B2Al8P2Sb7As (Pm)

This crystal was built from GaAl4PSb4 (R3m; itself made from AlSb by substitution) by replacing Ga by B, then replacing 12.5% of the Sb by As in an ordered pattern.

How was it computed?
Structure relaxed by r2SCAN in the program VASP. Also run on that structure: the hybrid HSE06 (VASP). Relaxed separately: PBEsol (VASP).

Computing times, on virtual CPUs of a shared Intel Xeon server
Method | k-points | One run
r2SCAN (VASP) | 7×4×2 | 3.2 min on 8 CPUs
PBEsol (VASP) | 7×4×2 | 4.9 min on 2 CPUs
MVS (VASP) | 7×4×2 | 4.1 min on 4 CPUs
HSE06 (VASP) | 8×6×2 | 43 min on 16 CPUs
HSE12s (VASP) | 4×3×1 | 8.1 min on 12 CPUs
One run is the wall time to compute the 20-atom cell from scratch, at fixed geometry with those k-points, plus any analysis of its bands, orbitals and charges, which differs between methods. HSE06 (VASP) takes its exact exchange from every second k-point along each axis.

Spin-orbit coupling is left out of the properties listed below, though the crystal holds Sb. The formation energy's elemental references include orthorhombic P.

Where are the atoms?
The crystal is monoclinic (Pm). Its primitive cell in POSCAR format:
B2Al8P2Sb7As
1.0
-2.0516 -3.5534 0
-6.1542 3.5531 -0.0017
2.0479 -1.1824 -16.9382
Al P B As Sb
8 2 2 1 7
Direct
0 0.0152 0.998
0.5 0.4826 0.0009
0.5 0.1 0.7987
0 0.5971 0.7914
0 0.2025 0.6157
0.5 0.7072 0.6132
0 0.7999 0.3945
0.5 0.2978 0.3978
0 0.2493 0.7556
0.5 0.7538 0.7529
0.5 0.9005 0.197
0 0.3995 0.2014
0.5 0.1466 0.9456
0 0.6499 0.947
0 0.8512 0.5506
0.5 0.3507 0.5545
0.5 0.9457 0.3329
0 0.4446 0.3368
0 0.0562 0.1566
0.5 0.5494 0.1589

What does the calculation predict?
Method | Band gap (eV) | Formation energy (eV/atom) | Volume per atom (Å³)
r2SCAN | 0.07 | −0.139 | 24.70
HSE06 | 0.44 | n/a | n/a
PBEsol | 0.00 | −0.010 | 24.49

The r2SCAN gap is so narrow that the bands may be crossed or inverted.

What is known of its stability?
At 0 K, the machine-learned potential MACE-MPA-0 finds no imaginary vibration in a supercell of 40 atoms. Its r2SCAN energy of mixing from BAl4PSb4 and BAl4PAs4 in the R3m structure is −6 meV/atom.